Relaxed structures: YZnGa2

One point defect at a time was put into YZnGa2: Zn-on-Ga antisite; Y vacancy; Y interstitial. The perfect cell has 32 atoms. Its lattice was held, and the atoms relaxed.

YZnGa2 (P4/mmm), relaxed in r2SCAN+rVV10:
{"group": "P4/mmm", "cell": {"a": 4.223, "c": 4.158}, "sites": [["Ga", "2e", 0, 0.5, 0.5], ["Y", "1a", 0, 0, 0], ["Zn", "1c", 0.5, 0.5, 0]]}

A neutral Zn-on-Ga antisite in YZnGa2 (P4/mmm), 32-atom cell, relaxed in r2SCAN:
{"group": "Immm", "cell": {"a": 8.484, "b": 8.484, "c": 16.7}, "sites": [["Ga", "2a", 0, 0, 0], ["Ga", "2c", 0, 0, 0.5], ["Ga", "2d", 0, 0.5, 0], ["Ga", "4i", 0, 0, 0.2513], ["Ga", "4j", 0, 0.5, 0.2509], ["Ga", "8k", 0.25, 0.25, 0.25], ["Ga", "8n", 0.2429, 0.2528, 0.5], ["Y", "8m", 0.2474, 0, 0.1258], ["Y", "8m", 0.2498, 0.5, 0.1248], ["Zn", "2b", 0, 0.5, 0.5], ["Zn", "8l", 0, 0.2506, 0.1242], ["Zn", "8l", 0, 0.2524, 0.3766]]}

A neutral Zn-on-Ga antisite in YZnGa2 (P4/mmm), 32-atom cell, relaxed in PBEsol:
{"group": "Immm", "cell": {"a": 8.403, "b": 8.403, "c": 16.567}, "sites": [["Ga", "2b", 0, 0.5, 0.5], ["Ga", "2c", 0, 0, 0.5], ["Ga", "2d", 0, 0.5, 0], ["Ga", "4i", 0, 0, 0.2492], ["Ga", "4j", 0, 0.5, 0.2488], ["Ga", "8k", 0.25, 0.25, 0.25], ["Ga", "8n", 0.2435, 0.2472, 0], ["Y", "8m", 0.2475, 0.5, 0.3742], ["Y", "8m", 0.2499, 0, 0.3753], ["Zn", "2a", 0, 0, 0], ["Zn", "8l", 0, 0.2476, 0.1234], ["Zn", "8l", 0, 0.2494, 0.3757]]}

A neutral Zn-on-Ga antisite in YZnGa2 (P4/mmm), 32-atom cell, relaxed in r2SCAN+rVV10:
{"group": "Immm", "cell": {"a": 8.446, "b": 8.446, "c": 16.634}, "sites": [["Ga", "2b", 0, 0.5, 0.5], ["Ga", "2c", 0, 0, 0.5], ["Ga", "2d", 0, 0.5, 0], ["Ga", "4i", 0, 0, 0.2491], ["Ga", "4j", 0, 0.5, 0.2488], ["Ga", "8k", 0.25, 0.25, 0.25], ["Ga", "8n", 0.2431, 0.2473, 0], ["Y", "8m", 0.2474, 0.5, 0.3743], ["Y", "8m", 0.2498, 0, 0.3752], ["Zn", "2a", 0, 0, 0], ["Zn", "8l", 0, 0.2476, 0.1233], ["Zn", "8l", 0, 0.2494, 0.3758]]}

A neutral Y vacancy in YZnGa2 (P4/mmm), 32-atom cell, relaxed in r2SCAN:
{"group": "I4/mmm", "cell": {"a": 8.484, "c": 16.7}, "sites": [["Ga", "16n", 0, 0.2381, 0.1188], ["Ga", "16n", 0, 0.2507, 0.375], ["Y", "2b", 0, 0, 0.5], ["Y", "4c", 0, 0.5, 0], ["Y", "4d", 0, 0.5, 0.25], ["Y", "4e", 0, 0, 0.2507], ["Zn", "8f", 0.25, 0.25, 0.25], ["Zn", "8h", 0.2341, 0.2341, 0]]}

A neutral Y vacancy in YZnGa2 (P4/mmm), 32-atom cell, relaxed in PBEsol:
{"group": "I4/mmm", "cell": {"a": 8.403, "c": 16.567}, "sites": [["Ga", "16n", 0, 0.2388, 0.119], ["Ga", "16n", 0, 0.2506, 0.375], ["Y", "2b", 0, 0, 0.5], ["Y", "4c", 0, 0.5, 0], ["Y", "4d", 0, 0.5, 0.25], ["Y", "4e", 0, 0, 0.2507], ["Zn", "8f", 0.25, 0.25, 0.25], ["Zn", "8h", 0.2369, 0.2369, 0]]}

A neutral Y vacancy in YZnGa2 (P4/mmm), 32-atom cell, relaxed in r2SCAN+rVV10:
{"group": "I4/mmm", "cell": {"a": 8.446, "c": 16.634}, "sites": [["Ga", "16n", 0, 0.238, 0.1188], ["Ga", "16n", 0, 0.2507, 0.375], ["Y", "2b", 0, 0, 0.5], ["Y", "4c", 0, 0.5, 0], ["Y", "4d", 0, 0.5, 0.25], ["Y", "4e", 0, 0, 0.2508], ["Zn", "8f", 0.25, 0.25, 0.25], ["Zn", "8h", 0.2344, 0.2344, 0]]}

A neutral Y interstitial in YZnGa2 (P4/mmm), 32-atom cell, relaxed in r2SCAN:
{"group": "I4/mmm", "cell": {"a": 8.484, "c": 16.7}, "sites": [["Ga", "8i", 0, 0.2246, 0], ["Ga", "8j", 0, 0.3372, 0.5], ["Ga", "16n", 0, 0.2688, 0.2446], ["Y", "2b", 0, 0, 0.5], ["Y", "16m", 0.2424, 0.2424, 0.377], ["Zn", "4e", 0, 0, 0.1275], ["Zn", "4e", 0, 0, 0.321], ["Zn", "8g", 0, 0.5, 0.136]]}

A neutral Y interstitial in YZnGa2 (P4/mmm), 32-atom cell, relaxed in PBEsol:
{"group": "I4/mmm", "cell": {"a": 8.403, "c": 16.567}, "sites": [["Ga", "8i", 0, 0.2248, 0], ["Ga", "8j", 0, 0.3357, 0.5], ["Ga", "16n", 0, 0.2654, 0.2442], ["Y", "2b", 0, 0, 0.5], ["Y", "16m", 0.242, 0.242, 0.3772], ["Zn", "4e", 0, 0, 0.1284], ["Zn", "4e", 0, 0, 0.3246], ["Zn", "8g", 0, 0.5, 0.1364]]}

A neutral Y interstitial in YZnGa2 (P4/mmm), 32-atom cell, relaxed in r2SCAN+rVV10:
{"group": "I4/mmm", "cell": {"a": 8.446, "c": 16.634}, "sites": [["Ga", "8i", 0, 0.2244, 0], ["Ga", "8j", 0, 0.3373, 0.5], ["Ga", "16n", 0, 0.2681, 0.2445], ["Y", "2b", 0, 0, 0.5], ["Y", "16m", 0.2423, 0.2423, 0.377], ["Zn", "4e", 0, 0, 0.1278], ["Zn", "4e", 0, 0, 0.3214], ["Zn", "8g", 0, 0.5, 0.1362]]}
